Relaxed structures: Ti2IrRh5

In Ti2IrRh5, every Ir atom was replaced by Zn, Ru or Pd. Each began in the structure of Ti2IrRh5, and the atoms and the lattice relaxed within its symmetry.

Ti2IrRh5 (I4/mmm), relaxed in BEEF-vdW (VASP):
{"group": "I4/mmm", "cell": {"a": 5.462, "c": 7.749}, "sites": [["Ir", "2a", 0, 0, 0], ["Rh", "2b", 0, 0, 0.5], ["Rh", "8f", 0.25, 0.25, 0.25], ["Ti", "4c", 0, 0.5, 0]]}

Ti2ZnRh5 (I4/mmm), relaxed in PBEsol (VASP):
{"group": "I4/mmm", "cell": {"a": 5.502, "c": 7.238}, "sites": [["Rh", "2b", 0, 0, 0.5], ["Rh", "8f", 0.25, 0.25, 0.25], ["Ti", "4c", 0, 0.5, 0], ["Zn", "2a", 0, 0, 0]]}

Ti2ZnRh5 (I4/mmm), relaxed in BEEF-vdW (VASP):
{"group": "I4/mmm", "cell": {"a": 5.61, "c": 7.329}, "sites": [["Rh", "2b", 0, 0, 0.5], ["Rh", "8f", 0.25, 0.25, 0.25], ["Ti", "4c", 0, 0.5, 0], ["Zn", "2a", 0, 0, 0]]}

Ti2RuRh5 (I4/mmm), relaxed in PBEsol (VASP):
{"group": "I4/mmm", "cell": {"a": 5.377, "c": 7.59}, "sites": [["Rh", "2b", 0, 0, 0.5], ["Rh", "8f", 0.25, 0.25, 0.25], ["Ru", "2a", 0, 0, 0], ["Ti", "4c", 0, 0.5, 0]]}

Ti2RuRh5 (I4/mmm), relaxed in BEEF-vdW (VASP):
{"group": "I4/mmm", "cell": {"a": 5.459, "c": 7.733}, "sites": [["Rh", "2b", 0, 0, 0.5], ["Rh", "8f", 0.25, 0.25, 0.25], ["Ru", "2a", 0, 0, 0], ["Ti", "4c", 0, 0.5, 0]]}

Ti2PdRh5 (I4/mmm), relaxed in PBEsol (VASP):
{"group": "I4/mmm", "cell": {"a": 5.406, "c": 7.559}, "sites": [["Pd", "2a", 0, 0, 0], ["Rh", "2b", 0, 0, 0.5], ["Rh", "8f", 0.25, 0.25, 0.25], ["Ti", "4c", 0, 0.5, 0]]}

Ti2PdRh5 (I4/mmm), relaxed in BEEF-vdW (VASP):
{"group": "I4/mmm", "cell": {"a": 5.504, "c": 7.684}, "sites": [["Pd", "2a", 0, 0, 0], ["Rh", "2b", 0, 0, 0.5], ["Rh", "8f", 0.25, 0.25, 0.25], ["Ti", "4c", 0, 0.5, 0]]}
